Relaxed structures: Ti2In2N

In Ti2In2N, every Ti atom was replaced by V, Zr or Hf. Each began in the structure of Ti2In2N, and the atoms and the lattice relaxed within its symmetry.

Ti2In2N (R-3m), relaxed in r2SCAN (our DFT code):
{"group": "R-3m", "cell": {"a": 3.138, "c": 28.96}, "sites": [["In", "6c", 0, 0, 0.4513], ["N", "3a", 0, 0, 0], ["Ti", "6c", 0, 0, 0.2963]]}

Ti2In2N (R-3m), relaxed in OFR2 (VASP):
{"group": "R-3m", "cell": {"a": 3.109, "c": 28.978}, "sites": [["In", "6c", 0, 0, 0.4515], ["N", "3a", 0, 0, 0], ["Ti", "6c", 0, 0, 0.2957]]}

Ti2In2N (R-3m), relaxed in r2SCAN+D3(BJ)-ATM (our DFT code):
{"group": "R-3m", "cell": {"a": 3.117, "c": 28.981}, "sites": [["In", "6c", 0, 0, 0.4515], ["N", "3a", 0, 0, 0], ["Ti", "6c", 0, 0, 0.2959]]}

V2In2N (R-3m), relaxed in PBEsol (our DFT code):
{"group": "R-3m", "cell": {"a": 3.078, "c": 27.601}, "sites": [["In", "6c", 0, 0, 0.4491], ["N", "3a", 0, 0, 0], ["V", "6c", 0, 0, 0.2995]]}

V2In2N (R-3m), relaxed in r2SCAN+D3(BJ)-ATM (our DFT code):
{"group": "R-3m", "cell": {"a": 3.144, "c": 27.219}, "sites": [["In", "6c", 0, 0, 0.4485], ["N", "3a", 0, 0, 0], ["V", "6c", 0, 0, 0.3016]]}

Zr2In2N (R-3m), relaxed in r2SCAN+D3(BJ)-ATM (our DFT code):
{"group": "R-3m", "cell": {"a": 3.287, "c": 30.648}, "sites": [["In", "6c", 0, 0, 0.454], ["N", "3a", 0, 0, 0], ["Zr", "6c", 0, 0, 0.2926]]}

Hf2In2N (R-3m), relaxed in OFR2 (VASP):
{"group": "R-3m", "cell": {"a": 3.225, "c": 30.414}, "sites": [["Hf", "6c", 0, 0, 0.2926], ["In", "6c", 0, 0, 0.4537], ["N", "3a", 0, 0, 0]]}

Hf2In2N (R-3m), relaxed in r2SCAN+D3(BJ)-ATM (our DFT code):
{"group": "R-3m", "cell": {"a": 3.238, "c": 30.517}, "sites": [["Hf", "6c", 0, 0, 0.2926], ["In", "6c", 0, 0, 0.4537], ["N", "3a", 0, 0, 0]]}

Hf2In2N (R-3m), held on the lattice of Ti2In2N, relaxed in r2SCAN+D3(BJ)-ATM (our DFT code):
{"group": "R-3m", "cell": {"a": 3.115, "c": 29.007}, "sites": [["Hf", "6c", 0, 0, 0.291], ["In", "6c", 0, 0, 0.4546], ["N", "3a", 0, 0, 0]]}
